Relaxed structures: MgVO2

One point defect at a time was put into MgVO2: V vacancy; Li interstitial. The perfect cell has 32 atoms. Its lattice was held, and the atoms relaxed.

MgVO2 (C2/m), spin-polarized, relaxed in r2SCAN+D3(BJ)-ATM:
{"group": "C2/m", "cell": {"a": 5.049, "b": 3.014, "c": 5.275, "beta": 109.18}, "sites": [["Mg", "2a", 0, 0, 0], ["O", "4i", 0.2485, 0.5, 0.2373], ["V", "2d", 0, 0.5, 0.5]]}

A neutral V vacancy in MgVO2 (C2/m), 32-atom cell, spin-polarized, relaxed in r2SCAN:
{"group": "C2/m", "cell": {"a": 12.009, "b": 6.047, "c": 8.44, "beta": 92.6}, "sites": [["Mg", "2a", 0, 0, 0], ["Mg", "2b", 0, 0.5, 0], ["Mg", "4i", 0.2414, 0, 0.5018], ["Mg", "8j", 0.1196, 0.2437, 0.2602], ["O", "4i", 0.0004, 0.5, 0.7539], ["O", "4i", 0.0027, 0, 0.7651], ["O", "4i", 0.2451, 0, 0.2534], ["O", "4i", 0.2484, 0.5, 0.2518], ["O", "8j", 0.1237, 0.2527, 0.0067], ["O", "8j", 0.1311, 0.2682, 0.4994], ["V", "2d", 0, 0.5, 0.5], ["V", "4i", 0.2493, 0, 0], ["V", "8j", 0.126, 0.2483, 0.7475]]}

A neutral V vacancy in MgVO2 (C2/m), 32-atom cell, spin-polarized, relaxed in PBEsol:
{"group": "C2/m", "cell": {"a": 11.902, "b": 6.004, "c": 8.342, "beta": 94.43}, "sites": [["Mg", "2a", 0, 0, 0], ["Mg", "2b", 0, 0.5, 0], ["Mg", "4i", 0.2395, 0, 0.5069], ["Mg", "8j", 0.116, 0.2434, 0.2629], ["O", "4i", 0.0015, 0.5, 0.7545], ["O", "4i", 0.0095, 0, 0.7634], ["O", "4i", 0.2395, 0, 0.2584], ["O", "4i", 0.2471, 0.5, 0.2449], ["O", "8j", 0.124, 0.2505, 0.0104], ["O", "8j", 0.1316, 0.2689, 0.5042], ["V", "2d", 0, 0.5, 0.5], ["V", "4i", 0.2453, 0.5, 0.9885], ["V", "8j", 0.1316, 0.2593, 0.7548]]}

A neutral V vacancy in MgVO2 (C2/m), 32-atom cell, spin-polarized, relaxed in r2SCAN+D3(BJ)-ATM:
{"group": "C2/m", "cell": {"a": 11.97, "b": 6.028, "c": 8.415, "beta": 92.66}, "sites": [["Mg", "2a", 0, 0, 0], ["Mg", "2b", 0, 0.5, 0], ["Mg", "4i", 0.2413, 0, 0.5018], ["Mg", "8j", 0.1195, 0.2438, 0.2602], ["O", "4i", 0.0003, 0.5, 0.754], ["O", "4i", 0.0027, 0, 0.7646], ["O", "4i", 0.245, 0, 0.2535], ["O", "4i", 0.2481, 0.5, 0.2519], ["O", "8j", 0.1235, 0.2526, 0.0069], ["O", "8j", 0.1311, 0.2678, 0.4995], ["V", "2d", 0, 0.5, 0.5], ["V", "4i", 0.2493, 0, 0], ["V", "8j", 0.1261, 0.2483, 0.7477]]}

A neutral Li interstitial in MgVO2 (C2/m), 32-atom cell, spin-polarized, relaxed in r2SCAN:
33
Lattice="-3.0237 -5.2373 0 1.3941 -4.2964 4.9794 -5.8703 3.3892 5.029" pbc="T T T"
V -2.984 -3.471 2.485
V -1.463 -0.838 2.485
V -4.416 -0.889 2.677
O -3.005 -5.195 3.842
O -7.371 -2.675 3.826
O -4.454 -2.609 3.844
O -1.495 -2.576 3.765
O -2.946 0.003 3.844
O -5.901 -0.032 3.869
Mg -3.013 -7.11 4.873
Mg -4.652 -4.244 4.903
Mg -1.351 -4.231 4.873
Mg -8.8 -1.849 5.01
Mg -5.916 -1.754 5.027
Mg -2.94 -1.741 5.004
Mg -7.348 0.804 5.02
Mg -4.417 0.843 5.027
Li -3.003 -5.196 5.615
O -3.024 -8.676 6.12
O -4.446 -6.072 6.12
O -1.559 -6.03 6.132
O -2.966 -3.509 6.12
O -5.95 -3.495 6.201
O -7.372 -0.927 6.195
O -4.39 -0.904 6.186
O -5.862 1.69 6.195
V -4.516 -7.814 7.464
V -5.932 -5.248 7.491
V -7.412 -2.651 7.507
V -4.422 -2.634 7.491
V -5.867 -0.052 7.469
O -7.404 -4.413 8.793
O -5.882 -1.777 8.793

A neutral Li interstitial in MgVO2 (C2/m), 32-atom cell, spin-polarized, relaxed in r2SCAN+D3(BJ)-ATM:
33
Lattice="-3.0138 -5.22 0 1.387 -4.2808 4.9651 -5.8505 3.3778 5.0181" pbc="T T T"
V -2.975 -3.46 2.478
V -1.459 -0.835 2.478
V -4.402 -0.886 2.669
O -2.997 -5.177 3.833
O -7.345 -2.666 3.818
O -4.439 -2.6 3.835
O -1.492 -2.566 3.755
O -2.936 0.003 3.835
O -5.881 -0.032 3.861
Mg -3.005 -7.084 4.86
Mg -4.636 -4.231 4.891
Mg -1.35 -4.216 4.86
Mg -8.771 -1.843 4.999
Mg -5.897 -1.749 5.016
Mg -2.932 -1.735 4.991
Mg -7.323 0.801 5.009
Mg -4.402 0.84 5.016
Li -2.994 -5.178 5.6
O -3.017 -8.646 6.103
O -4.434 -6.051 6.103
O -1.556 -6.009 6.115
O -2.958 -3.496 6.103
O -5.932 -3.483 6.185
O -7.348 -0.923 6.18
O -4.376 -0.901 6.169
O -5.843 1.685 6.18
V -4.503 -7.788 7.444
V -5.913 -5.231 7.472
V -7.389 -2.641 7.489
V -4.408 -2.625 7.472
V -5.848 -0.051 7.451
O -7.38 -4.397 8.773
O -5.864 -1.771 8.773
